Relaxed structures: Co2Si

In Co2Si, every Co atom was replaced by Ru or Pd. Each began in the structure of Co2Si, and the atoms and the lattice relaxed within its symmetry.

Co2Si (P-62m), spin-polarized, relaxed in AM05 (VASP):
{"group": "P-62m", "cell": {"a": 5.738, "c": 3.41}, "sites": [["Co", "3f", 0, 0.4082, 0], ["Co", "3g", 0, 0.7474, 0.5], ["Si", "1a", 0, 0, 0], ["Si", "2d", "1/3", "2/3", 0.5]]}

Ru2Si (P-62m), relaxed in BEEF-vdW (VASP):
{"group": "P-62m", "cell": {"a": 6.103, "c": 3.826}, "sites": [["Ru", "3f", 0, 0.4056, 0], ["Ru", "3g", 0, 0.7436, 0.5], ["Si", "1a", 0, 0, 0], ["Si", "2d", "1/3", "2/3", 0.5]]}

Ru2Si (P-62m), relaxed in AM05 (VASP):
{"group": "P-62m", "cell": {"a": 6.024, "c": 3.77}, "sites": [["Ru", "3f", 0, 0.4063, 0], ["Ru", "3g", 0, 0.7444, 0.5], ["Si", "1a", 0, 0, 0], ["Si", "2d", "1/3", "2/3", 0.5]]}

Ru2Si (P-62m), held on the lattice of Co2Si, relaxed in BEEF-vdW (VASP):
{"group": "P-62m", "cell": {"a": 5.83, "c": 3.468}, "sites": [["Ru", "3f", 0, 0.4089, 0], ["Ru", "3g", 0, 0.7438, 0.5], ["Si", "1a", 0, 0, 0], ["Si", "2d", "1/3", "2/3", 0.5]]}

Ru2Si (P-62m), held on the lattice of Co2Si, relaxed in AM05 (VASP):
{"group": "P-62m", "cell": {"a": 5.738, "c": 3.41}, "sites": [["Ru", "3f", 0, 0.4094, 0], ["Ru", "3g", 0, 0.7442, 0.5], ["Si", "1a", 0, 0, 0], ["Si", "2d", "1/3", "2/3", 0.5]]}
